Relaxed structures: Hf2TaSe6

Sheets with different numbers of (0001) layers were taken from layered Hf2TaSe6, stacked as in the bulk. Each sheet stands free in vacuum, and its atoms and in-plane lattice relaxed.

Hf2TaSe6 (R-3), relaxed in rVV10:
{"group": "R-3", "cell": {"a": 6.405, "c": 18.683}, "sites": [["Hf", "6c", 0, 0, 0.3333], ["Se", "18f", 0.0002, 0.6735, 0.0868], ["Ta", "3a", 0, 0, 0]]}

Hf2TaSe6 (R-3), relaxed in r2SCAN+rVV10:
{"group": "R-3", "cell": {"a": 6.327, "c": 18.671}, "sites": [["Hf", "6c", 0, 0, 0.3333], ["Se", "18f", 0.0002, 0.6738, 0.0852], ["Ta", "3a", 0, 0, 0]]}

A sheet of Hf2TaSe6 (R-3), 1 layer, relaxed in r2SCAN+D3(BJ):
9
Lattice="6.3398 0 0 -3.1699 5.4904 0 0 0 16.2413" pbc="T T F"
Se 2.069 0 6.531
Se -1.034 1.792 6.531
Se 2.135 3.699 6.531
Ta 0 0 8.121
Hf 3.17 1.83 8.121
Hf 0 3.66 8.121
Se 4.271 0 9.71
Se 1.034 1.792 9.71
Se -2.135 3.699 9.71

A sheet of Hf2TaSe6 (R-3), 1 layer, relaxed in rVV10:
9
Lattice="6.4081 0 0 -3.204 5.5495 0 0 0 16.2413" pbc="T T F"
Se 2.093 0 6.501
Se -1.047 1.813 6.501
Se 2.157 3.737 6.501
Ta 0 0 8.121
Hf 3.204 1.85 8.121
Hf 0 3.7 8.121
Se 4.315 0 9.74
Se 1.047 1.813 9.74
Se -2.157 3.737 9.74

A sheet of Hf2TaSe6 (R-3), 1 layer, relaxed in r2SCAN+rVV10:
9
Lattice="6.3328 0 0 -3.1664 5.4844 0 0 0 16.2413" pbc="T T F"
Se 2.067 0 6.531
Se -1.033 1.79 6.531
Se 2.133 3.694 6.531
Ta 0 0 8.121
Hf 3.166 1.828 8.121
Hf 0 3.656 8.121
Se 4.266 0 9.711
Se 1.033 1.79 9.711
Se -2.133 3.694 9.711

A sheet of Hf2TaSe6 (R-3), 2 layers, relaxed in r2SCAN+D3(BJ):
18
Lattice="6.3318 0 0 -3.1659 5.4835 0 0 0 22.4719" pbc="T T F"
Se 2.063 0 6.529
Se -1.032 1.786 6.529
Se 2.135 3.697 6.529
Ta 0 0 8.137
Hf 3.166 1.828 8.113
Hf 0 3.656 8.111
Se 1.034 1.793 9.708
Se -2.13 3.691 9.708
Se 1.096 5.483 9.708
Se 2.131 0.035 12.763
Se 5.236 1.828 12.763
Se 2.13 3.62 12.763
Ta 3.166 1.828 14.335
Hf 0 0 14.359
Hf 0 3.656 14.36
Se 4.198 0.042 15.943
Se 1.103 1.827 15.943
Se 4.197 3.614 15.943

A sheet of Hf2TaSe6 (R-3), 2 layers, relaxed in rVV10:
18
Lattice="6.4059 0 0 -3.2029 5.5477 0 0 0 22.4719" pbc="T T F"
Se 2.087 0.001 6.496
Se -1.044 1.807 6.496
Se 2.16 3.74 6.496
Ta 0 0 8.142
Hf 3.203 1.849 8.106
Hf 0 3.698 8.104
Se 1.048 1.817 9.737
Se -2.153 3.731 9.737
Se 1.105 5.547 9.737
Se 2.155 0.032 12.735
Se 5.301 1.85 12.735
Se 2.153 3.666 12.735
Ta 3.203 1.849 14.33
Hf 0 0 14.366
Hf 0 3.698 14.368
Se 4.247 0.042 15.976
Se 1.116 1.849 15.976
Se 4.246 3.657 15.976

A sheet of Hf2TaSe6 (R-3), 2 layers, relaxed in r2SCAN+rVV10:
18
Lattice="6.3295 0 0 -3.1648 5.4815 0 0 0 22.4719" pbc="T T F"
Se 2.062 0 6.527
Se -1.031 1.785 6.527
Se 2.134 3.696 6.527
Ta 0 0 8.135
Hf 3.165 1.827 8.112
Hf 0 3.654 8.11
Se 1.034 1.792 9.709
Se -2.13 3.69 9.709
Se 1.095 5.481 9.709
Se 2.131 0.035 12.763
Se 5.234 1.828 12.763
Se 2.13 3.619 12.763
Ta 3.165 1.827 14.336
Hf 0 0 14.36
Hf 0 3.654 14.362
Se 4.196 0.042 15.945
Se 1.103 1.827 15.945
Se 4.195 3.613 15.945

A sheet of Hf2TaSe6 (R-3), 3 layers, relaxed in r2SCAN+D3(BJ):
27
Lattice="6.3294 0 0 -3.1647 5.4814 0 0 0 28.7026" pbc="T T F"
Se 2.062 0 6.536
Se -1.031 1.785 6.536
Se 2.134 3.696 6.536
Ta 0 0 8.147
Hf 3.165 1.827 8.12
Hf 0 3.654 8.118
Se 1.034 1.792 9.716
Se -2.129 3.69 9.716
Se 1.095 5.481 9.716
Se 2.133 0.038 12.763
Se 5.23 1.828 12.763
Se 2.131 3.615 12.763
Hf 0 0 14.35
Ta 3.165 1.827 14.351
Hf 0 3.654 14.353
Se 4.198 0.039 15.94
Se 1.099 1.826 15.94
Se 4.197 3.616 15.94
Se -1.034 1.862 18.986
Se 2.069 3.655 18.986
Se -1.035 5.446 18.986
Hf 0 0 20.584
Hf 3.165 1.827 20.583
Ta 0 3.654 20.556
Se 1.031 1.869 22.167
Se -2.062 3.654 22.167
Se 1.03 5.44 22.167

A sheet of Hf2TaSe6 (R-3), 3 layers, relaxed in rVV10:
27
Lattice="6.4065 0 0 -3.2032 5.5482 0 0 0 28.7026" pbc="T T F"
Se 2.086 0 6.506
Se -1.044 1.807 6.506
Se 2.16 3.741 6.506
Hf 3.203 1.849 8.115
Hf 0 3.699 8.113
Ta 0 0 8.156
Se 1.049 1.818 9.747
Se -2.153 3.731 9.747
Se 1.105 5.547 9.747
Se 2.158 0.037 12.731
Se 5.296 1.85 12.731
Se 2.156 3.661 12.731
Hf 0 0 14.349
Ta 3.203 1.849 14.351
Hf 0 3.699 14.353
Se 4.25 0.038 15.972
Se 1.111 1.848 15.972
Se 4.249 3.662 15.972
Se -1.049 1.881 18.955
Se 2.098 3.699 18.955
Se -1.05 5.516 18.955
Ta 0 3.699 20.547
Hf 0 0 20.589
Hf 3.203 1.849 20.588
Se 1.044 1.892 22.196
Se -2.086 3.698 22.196
Se 1.043 5.506 22.196

A sheet of Hf2TaSe6 (R-3), 3 layers, relaxed in r2SCAN+rVV10:
27
Lattice="6.3289 0 0 -3.1644 5.481 0 0 0 28.7026" pbc="T T F"
Se 2.062 0 6.529
Se -1.031 1.785 6.529
Se 2.134 3.695 6.529
Ta 0 0 8.139
Hf 3.164 1.827 8.114
Hf 0 3.654 8.112
Se 1.034 1.792 9.712
Se -2.129 3.689 9.712
Se 1.095 5.48 9.712
Se 2.133 0.038 12.76
Se 5.23 1.828 12.76
Se 2.131 3.615 12.76
Hf 0 0 14.35
Ta 3.164 1.827 14.351
Hf 0 3.654 14.353
Se 4.198 0.039 15.942
Se 1.099 1.826 15.942
Se 4.196 3.616 15.942
Se -1.034 1.862 18.991
Se 2.069 3.655 18.991
Se -1.035 5.446 18.991
Hf 0 0 20.59
Hf 3.164 1.827 20.589
Ta 0 3.654 20.563
Se 1.031 1.869 22.173
Se -2.062 3.654 22.173
Se 1.03 5.44 22.173

A sheet of Hf2TaSe6 (R-3), 4 layers, relaxed in r2SCAN+D3(BJ):
36
Lattice="6.3282 0 0 -3.1641 5.4804 0 0 0 34.9332" pbc="T T F"
Se 2.061 0 6.531
Se -1.031 1.785 6.531
Se 2.134 3.695 6.531
Ta 0 0 8.142
Hf 3.164 1.827 8.115
Hf 0 3.654 8.114
Se 1.034 1.792 9.712
Se -2.129 3.689 9.712
Se 1.095 5.48 9.712
Se 2.132 0.038 12.764
Se 5.229 1.828 12.764
Se 2.131 3.615 12.764
Hf 0 0 14.352
Ta 3.164 1.827 14.354
Hf 0 3.654 14.355
Se 4.197 0.039 15.943
Se 1.099 1.826 15.943
Se 4.196 3.616 15.943
Se -1.032 1.865 18.991
Se 2.065 3.654 18.991
Se -1.033 5.442 18.991
Hf 0 0 20.581
Hf 3.164 1.827 20.579
Ta 0 3.654 20.579
Se 1.033 1.866 22.169
Se -2.065 3.653 22.169
Se 1.032 5.442 22.169
Se 2.069 0.001 25.221
Se 5.293 1.791 25.221
Se 2.13 3.688 25.221
Ta 0 0 26.792
Hf 3.164 1.827 26.819
Hf 0 3.654 26.818
Se 4.267 0 28.402
Se 1.03 1.785 28.402
Se -2.133 3.695 28.402

A sheet of Hf2TaSe6 (R-3), 4 layers, relaxed in rVV10:
36
Lattice="6.4056 0 0 -3.2028 5.5474 0 0 0 34.9332" pbc="T T F"
Se 2.086 0 6.495
Se -1.043 1.806 6.495
Se 2.16 3.741 6.495
Ta 0 0 8.146
Hf 3.203 1.849 8.103
Hf 0 3.698 8.101
Se 1.049 1.818 9.736
Se -2.153 3.73 9.736
Se 1.104 5.547 9.736
Se 2.158 0.037 12.73
Se 5.295 1.85 12.73
Se 2.156 3.66 12.73
Hf 0 0 14.349
Ta 3.203 1.849 14.353
Hf 0 3.698 14.352
Se 4.25 0.037 15.972
Se 1.11 1.848 15.972
Se 4.248 3.662 15.972
Se -1.045 1.886 18.962
Se 2.093 3.699 18.962
Se -1.047 5.51 18.962
Hf 0 0 20.585
Hf 3.203 1.849 20.581
Ta 0 3.698 20.58
Se 1.047 1.887 22.203
Se -2.092 3.697 22.203
Se 1.045 5.51 22.203
Se 2.098 0.001 25.197
Se 5.356 1.817 25.197
Se 2.154 3.73 25.197
Ta 0 0 26.787
Hf 3.203 1.849 26.832
Hf 0 3.698 26.83
Se 4.32 0 28.438
Se 1.042 1.807 28.438
Se -2.16 3.741 28.438

A sheet of Hf2TaSe6 (R-3), 4 layers, relaxed in r2SCAN+rVV10:
36
Lattice="6.3284 0 0 -3.1642 5.4806 0 0 0 34.9332" pbc="T T F"
Se 2.061 0 6.53
Se -1.031 1.785 6.53
Se 2.134 3.695 6.53
Ta 0 0 8.14
Hf 3.164 1.827 8.114
Hf 0 3.654 8.113
Se 1.034 1.792 9.712
Se -2.129 3.689 9.712
Se 1.095 5.48 9.712
Se 2.132 0.038 12.762
Se 5.229 1.828 12.762
Se 2.131 3.615 12.762
Hf 0 0 14.351
Ta 3.164 1.827 14.354
Hf 0 3.654 14.354
Se 4.198 0.039 15.944
Se 1.099 1.826 15.944
Se 4.196 3.616 15.944
Se -1.032 1.865 18.989
Se 2.065 3.655 18.989
Se -1.033 5.442 18.989
Hf 0 0 20.582
Hf 3.164 1.827 20.579
Ta 0 3.654 20.58
Se 1.033 1.866 22.172
Se -2.065 3.653 22.172
Se 1.032 5.443 22.172
Se 2.069 0.001 25.221
Se 5.293 1.792 25.221
Se 2.13 3.688 25.221
Ta 0 0 26.794
Hf 3.164 1.827 26.82
Hf 0 3.654 26.819
Se 4.267 0 28.404
Se 1.03 1.785 28.404
Se -2.133 3.696 28.404
